Relaxed structures: Ti4NiCu

In Ti4NiCu, a fraction x of the Cu atoms was replaced by Ag. Every composition used one cell of 12 atoms with 2 of these sites, and the atoms and the lattice relaxed.

Ti4NiCu (P4/mmm), relaxed in PBEsol (our DFT code):
{"group": "P4/mmm", "cell": {"a": 2.937, "c": 10.074}, "sites": [["Cu", "1d", 0.5, 0.5, 0.5], ["Ni", "1a", 0, 0, 0], ["Ti", "2g", 0, 0, 0.3336], ["Ti", "2h", 0.5, 0.5, 0.1522]]}

Ti4NiCu (P4/mmm), relaxed in optPBE-vdW (VASP):
{"group": "P4/mmm", "cell": {"a": 2.974, "c": 10.267}, "sites": [["Cu", "1d", 0.5, 0.5, 0.5], ["Ni", "1a", 0, 0, 0], ["Ti", "2g", 0, 0, 0.3324], ["Ti", "2h", 0.5, 0.5, 0.1523]]}

Ti4NiCu (P4/mmm), relaxed in r2SCAN+rVV10 (our DFT code):
{"group": "P4/mmm", "cell": {"a": 2.95, "c": 10.135}, "sites": [["Cu", "1d", 0.5, 0.5, 0.5], ["Ni", "1a", 0, 0, 0], ["Ti", "2g", 0, 0, 0.3338], ["Ti", "2h", 0.5, 0.5, 0.1519]]}

Ti4NiCu (P4/mmm), relaxed in HSE06 (our DFT code):
{"group": "P4/mmm", "cell": {"a": 2.945, "c": 10.275}, "sites": [["Cu", "1d", 0.5, 0.5, 0.5], ["Ni", "1a", 0, 0, 0], ["Ti", "2g", 0, 0, 0.33], ["Ti", "2h", 0.5, 0.5, 0.1519]]}

Ti8Ni2CuAg (I4/mmm), relaxed in PBEsol (our DFT code):
{"group": "I4/mmm", "cell": {"a": 4.161, "c": 20.739}, "sites": [["Ag", "2b", 0, 0, 0.5], ["Cu", "2a", 0, 0, 0], ["Ni", "4d", 0, 0.5, 0.25], ["Ti", "4e", 0, 0, 0.1763], ["Ti", "4e", 0, 0, 0.3236], ["Ti", "8g", 0, 0.5, 0.0884]]}

Ti8Ni2CuAg (I4/mmm), relaxed in optPBE-vdW (VASP):
{"group": "I4/mmm", "cell": {"a": 4.215, "c": 21.133}, "sites": [["Ag", "2b", 0, 0, 0.5], ["Cu", "2a", 0, 0, 0], ["Ni", "4d", 0, 0.5, 0.25], ["Ti", "4e", 0, 0, 0.1762], ["Ti", "4e", 0, 0, 0.3236], ["Ti", "8g", 0, 0.5, 0.0891]]}

Ti8Ni2CuAg (I4/mmm), relaxed in r2SCAN+rVV10 (our DFT code):
{"group": "I4/mmm", "cell": {"a": 4.181, "c": 20.851}, "sites": [["Ag", "2b", 0, 0, 0.5], ["Cu", "2a", 0, 0, 0], ["Ni", "4d", 0, 0.5, 0.25], ["Ti", "4e", 0, 0, 0.1764], ["Ti", "4e", 0, 0, 0.3235], ["Ti", "8g", 0, 0.5, 0.0883]]}

Ti8Ni2CuAg (I4/mmm), relaxed in HSE06 (our DFT code):
{"group": "I4/mmm", "cell": {"a": 4.176, "c": 21.116}, "sites": [["Ag", "2b", 0, 0, 0.5], ["Cu", "2a", 0, 0, 0], ["Ni", "4d", 0, 0.5, 0.25], ["Ti", "4e", 0, 0, 0.1763], ["Ti", "4e", 0, 0, 0.3234], ["Ti", "8g", 0, 0.5, 0.0901]]}

Ti4NiAg (P4/mmm), relaxed in PBEsol (our DFT code):
{"group": "P4/mmm", "cell": {"a": 2.948, "c": 10.621}, "sites": [["Ag", "1d", 0.5, 0.5, 0.5], ["Ni", "1a", 0, 0, 0], ["Ti", "2g", 0, 0, 0.3143], ["Ti", "2h", 0.5, 0.5, 0.1433]]}

Ti4NiAg (P4/mmm), relaxed in optPBE-vdW (VASP):
{"group": "P4/mmm", "cell": {"a": 2.988, "c": 10.819}, "sites": [["Ag", "1d", 0.5, 0.5, 0.5], ["Ni", "1a", 0, 0, 0], ["Ti", "2g", 0, 0, 0.3128], ["Ti", "2h", 0.5, 0.5, 0.1433]]}

Ti4NiAg (P4/mmm), relaxed in r2SCAN+rVV10 (our DFT code):
{"group": "P4/mmm", "cell": {"a": 2.962, "c": 10.689}, "sites": [["Ag", "1d", 0.5, 0.5, 0.5], ["Ni", "1a", 0, 0, 0], ["Ti", "2g", 0, 0, 0.3142], ["Ti", "2h", 0.5, 0.5, 0.143]]}

Ti4NiAg (P4/mmm), relaxed in HSE06 (our DFT code):
{"group": "P4/mmm", "cell": {"a": 2.962, "c": 10.788}, "sites": [["Ag", "1d", 0.5, 0.5, 0.5], ["Ni", "1a", 0, 0, 0], ["Ti", "2g", 0, 0, 0.3113], ["Ti", "2h", 0.5, 0.5, 0.1431]]}
